Relaxed structures: GeSb2SeTe3

Biaxial strain was applied to a sheet of GeSb2SeTe3 in its plane. Positive strain is tensile. Only the atoms relaxed in the strained cells.

A sheet of GeSb2SeTe3, -2.4% biaxial strain in its plane, relaxed in PBEsol (GPAW):
7
Lattice="4.03 0 0 -2.015 3.4901 0 0 0 23.754" pbc="T T F"
Te 0 0 6.414
Sb 2.015 1.163 8.196
Se 0 2.327 10.034
Sb 0 0 11.876
Te 2.015 1.163 13.693
Ge 0 2.327 15.827
Te 0 0 17.299

A sheet of GeSb2SeTe3, -1.2% biaxial strain in its plane, relaxed in PBEsol (GPAW):
7
Lattice="4.0796 0 0 -2.0398 3.533 0 0 0 23.754" pbc="T T F"
Te 0 0 6.479
Sb 2.04 1.178 8.241
Se 0 2.355 10.055
Sb 0 0 11.875
Te 2.04 1.178 13.67
Ge 0 2.355 15.783
Te 0 0 17.235

A sheet of GeSb2SeTe3, +1.2% biaxial strain in its plane, relaxed in PBEsol (GPAW):
7
Lattice="4.1787 0 0 -2.0893 3.6189 0 0 0 23.754" pbc="T T F"
Te 0 0 6.608
Sb 2.089 1.206 8.329
Se 0 2.413 10.095
Sb 0 0 11.871
Te 2.089 1.206 13.62
Ge 0 2.413 15.701
Te 0 0 17.114

A sheet of GeSb2SeTe3, +2.4% biaxial strain in its plane, relaxed in PBEsol (GPAW):
7
Lattice="4.2282 0 0 -2.1141 3.6618 0 0 0 23.754" pbc="T T F"
Te 0 0 6.681
Sb 2.114 1.221 8.376
Se 0 2.441 10.118
Sb 0 0 11.862
Te 2.114 1.221 13.587
Ge 0 2.441 15.661
Te 0 0 17.051
